Relaxed structures: ZrZn2

In ZrZn2, every Zr atom was replaced by Mg or Hf. Each began in the structure of ZrZn2, and the atoms and the lattice relaxed within its symmetry.

ZrZn2 (Fd-3m), relaxed in RPBE (SIESTA):
{"group": "Fd-3m", "origin": 2, "cell": {"a": 7.456}, "sites": [["Zn", "16c", 0, 0, 0], ["Zr", "8b", 0.125, 0.125, 0.625]]}

MgZn2 (Fd-3m), relaxed in RPBE (SIESTA):
{"group": "Fd-3m", "origin": 2, "cell": {"a": 7.411}, "sites": [["Mg", "8b", 0.125, 0.125, 0.625], ["Zn", "16c", 0, 0, 0]]}

HfZn2 (Fd-3m), relaxed in RPBE (SIESTA):
{"group": "Fd-3m", "origin": 2, "cell": {"a": 7.403}, "sites": [["Hf", "8b", 0.125, 0.125, 0.625], ["Zn", "16c", 0, 0, 0]]}
